Relaxed structures: HgZn3S4

Biaxial strain was applied to HgZn3S4 in the (010) plane. Positive strain is tensile. Indices refer to the conventional cell of the ordered crystal (Pm). On the hexagonal axes of the simpler crystal in which Zn and Hg aren't told apart, (010) is of the type {11-20}. The atoms and the rest of the lattice relaxed, so that the only stress is the imposed one.

HgZn3S4 (Pm), +1% biaxial strain in the (010) plane, relaxed in r2SCAN:
{"group": "Pm", "cell": {"a": 6.473, "b": 3.841, "c": 6.845, "beta": 90.13}, "sites": [["Hg", "1b", 0.9904, 0.5, 0.1607], ["S", "1a", 0.1411, 0, 0.3583], ["S", "1a", 0.6336, 0, 0.6659], ["S", "1b", 0.1353, 0.5, 0.8169], ["S", "1b", 0.5986, 0.5, 0.1625], ["Zn", "1a", 0.5004, 0, 0.3407], ["Zn", "1a", 0.9999, 0, 0.668], ["Zn", "1b", 0.5007, 0.5, 0.827]]}

HgZn3S4 (Pm), +1% biaxial strain in the (010) plane, relaxed in PBEsol:
{"group": "Pm", "cell": {"a": 6.426, "b": 3.817, "c": 6.793, "beta": 90.1}, "sites": [["Hg", "1b", 0.9911, 0.5, 0.161], ["S", "1a", 0.1408, 0, 0.3577], ["S", "1a", 0.633, 0, 0.6659], ["S", "1b", 0.1348, 0.5, 0.8171], ["S", "1b", 0.5996, 0.5, 0.1624], ["Zn", "1a", 0.501, 0, 0.3405], ["Zn", "1a", 0.9992, 0, 0.6683], ["Zn", "1b", 0.5005, 0.5, 0.8271]]}

HgZn3S4 (Pm), +2% biaxial strain in the (010) plane, relaxed in r2SCAN:
{"group": "Pm", "cell": {"a": 6.537, "b": 3.81, "c": 6.913, "beta": 90.13}, "sites": [["Hg", "1b", 0.9892, 0.5, 0.1605], ["S", "1a", 0.1418, 0, 0.3602], ["S", "1a", 0.6343, 0, 0.6639], ["S", "1b", 0.1358, 0.5, 0.8195], ["S", "1b", 0.5995, 0.5, 0.1608], ["Zn", "1a", 0.4992, 0, 0.3406], ["Zn", "1a", 0.9999, 0, 0.6677], ["Zn", "1b", 0.5002, 0.5, 0.8268]]}

HgZn3S4 (Pm), +2% biaxial strain in the (010) plane, relaxed in PBEsol:
{"group": "Pm", "cell": {"a": 6.49, "b": 3.784, "c": 6.861, "beta": 90.1}, "sites": [["Hg", "1b", 0.9899, 0.5, 0.1607], ["S", "1a", 0.1415, 0, 0.3597], ["S", "1a", 0.6338, 0, 0.6639], ["S", "1b", 0.1354, 0.5, 0.8197], ["S", "1b", 0.6006, 0.5, 0.1606], ["Zn", "1a", 0.4997, 0, 0.3405], ["Zn", "1a", 0.9991, 0, 0.6679], ["Zn", "1b", 0.5, 0.5, 0.827]]}

HgZn3S4 (Pm), +3% biaxial strain in the (010) plane, relaxed in r2SCAN:
{"group": "Pm", "cell": {"a": 6.601, "b": 3.781, "c": 6.981, "beta": 90.13}, "sites": [["Hg", "1b", 0.9881, 0.5, 0.1602], ["S", "1a", 0.1424, 0, 0.3619], ["S", "1a", 0.6348, 0, 0.6623], ["S", "1b", 0.1363, 0.5, 0.8216], ["S", "1b", 0.6004, 0.5, 0.1594], ["Zn", "1a", 0.0001, 0, 0.6673], ["Zn", "1a", 0.498, 0, 0.3406], ["Zn", "1b", 0.4998, 0.5, 0.8267]]}

HgZn3S4 (Pm), +3% biaxial strain in the (010) plane, relaxed in PBEsol:
{"group": "Pm", "cell": {"a": 6.553, "b": 3.755, "c": 6.928, "beta": 90.1}, "sites": [["Hg", "1b", 0.9888, 0.5, 0.1604], ["S", "1a", 0.1421, 0, 0.3614], ["S", "1a", 0.6344, 0, 0.6621], ["S", "1b", 0.1359, 0.5, 0.8219], ["S", "1b", 0.6015, 0.5, 0.1592], ["Zn", "1a", 0.4986, 0, 0.3405], ["Zn", "1a", 0.9992, 0, 0.6675], ["Zn", "1b", 0.4995, 0.5, 0.827]]}

HgZn3S4 (Pm), +3% biaxial strain in the (010) plane, other dimensions held, relaxed in r2SCAN:
{"group": "Pm", "cell": {"a": 6.601, "b": 3.875, "c": 6.981, "beta": 90.13}, "sites": [["Hg", "1b", 0.9909, 0.5, 0.1613], ["S", "1a", 0.141, 0, 0.3591], ["S", "1a", 0.6333, 0, 0.6647], ["S", "1b", 0.1347, 0.5, 0.8186], ["S", "1b", 0.5999, 0.5, 0.162], ["Zn", "1a", 0.0008, 0, 0.6675], ["Zn", "1a", 0.4989, 0, 0.3399], ["Zn", "1b", 0.5005, 0.5, 0.8268]]}

HgZn3S4 (Pm), +3% biaxial strain in the (010) plane, other dimensions held, relaxed in PBEsol:
{"group": "Pm", "cell": {"a": 6.553, "b": 3.851, "c": 6.928, "beta": 90.1}, "sites": [["Hg", "1b", 0.9916, 0.5, 0.1616], ["S", "1a", 0.1406, 0, 0.3584], ["S", "1a", 0.6328, 0, 0.6647], ["S", "1b", 0.1342, 0.5, 0.8189], ["S", "1b", 0.601, 0.5, 0.1619], ["Zn", "1a", 0.0001, 0, 0.6677], ["Zn", "1a", 0.4995, 0, 0.3398], ["Zn", "1b", 0.5002, 0.5, 0.8271]]}
